Relaxed structures: CaNi2O4

One point defect at a time was put into CaNi2O4: Ca vacancy; Ni vacancy. The perfect cell has 28 atoms. Its lattice was held, and the atoms relaxed.

CaNi2O4 (C2/c), spin-polarized, relaxed in PBEsol (VASP):
{"group": "C2/c", "cell": {"a": 7.937, "b": 9.45, "c": 5.612, "beta": 135.0}, "sites": [["Ca", "4e", 0, 0.3749, 0.75], ["Ni", "4a", 0, 0, 0], ["Ni", "4d", 0.25, 0.25, 0.5], ["O", "8f", 0.144, 0.1727, 0.12], ["O", "8f", 0.2261, 0.4227, 0.3323]]}

A neutral Ca vacancy in CaNi2O4 (C2/c), 28-atom cell, spin-polarized, relaxed in PBEsol (VASP):
{"group": "C2", "cell": {"a": 7.937, "b": 9.45, "c": 7.937, "beta": 90.0}, "sites": [["Ca", "2a", 0, 0.5084, 0], ["Ca", "4c", 0.2087, 0.2481, 0.266], ["Ni", "4c", 0.1179, 0.1122, 0.8659], ["Ni", "4c", 0.1254, 0.3863, 0.6238], ["Ni", "4c", 0.1275, 0.863, 0.1271], ["Ni", "4c", 0.1328, 0.6381, 0.3813], ["O", "4c", 0.102, 0.6224, 0.6139], ["O", "4c", 0.1098, 0.4335, 0.3921], ["O", "4c", 0.1121, 0.8779, 0.8916], ["O", "4c", 0.1142, 0.078, 0.1027], ["O", "4c", 0.13, 0.1501, 0.6305], ["O", "4c", 0.13, 0.3457, 0.8545], ["O", "4c", 0.1459, 0.8408, 0.3638], ["O", "4c", 0.1531, 0.6497, 0.1493]]}

A neutral Ni vacancy in CaNi2O4 (C2/c), 28-atom cell, spin-polarized, relaxed in PBEsol (VASP):
27
Lattice="-2.8061 2.8061 -4.7248 2.8061 -2.8061 -4.7248 -5.6122 -5.6122 0" pbc="T T T"
O -4.141 -5.475 -8.135
O -3.962 -2.715 -8.026
Ni -2.763 -1.351 -7.935
O -1.659 0.135 -7.726
O -2.801 -4.52 -6.415
Ni -4.202 -5.724 -6.26
O -0.074 -1.218 -6.249
O -2.851 -1.22 -6.019
Ni -1.403 0 -5.906
O -5.567 -4.392 -5.793
Ni -4.216 0.112 -5.552
O -2.732 1.218 -5.563
O -5.617 -1.093 -5.397
O 0.302 -4.022 -5.048
Ca -2.482 -3.106 -4.809
Ca -3.084 -8.016 -4.715
O -4.195 -5.968 -4.293
O -1.147 -0.135 -4.086
Ni -5.655 -4.262 -3.877
O -4.456 -2.897 -3.786
O -4.277 -0.137 -3.677
Ni -5.612 -1.403 -3.544
Ni 0 -1.403 -3.544
O -1.417 -2.451 -2.794
Ca -2.528 -0.402 -2.372
Ca -3.131 -5.313 -2.279
O -5.914 -4.396 -2.039
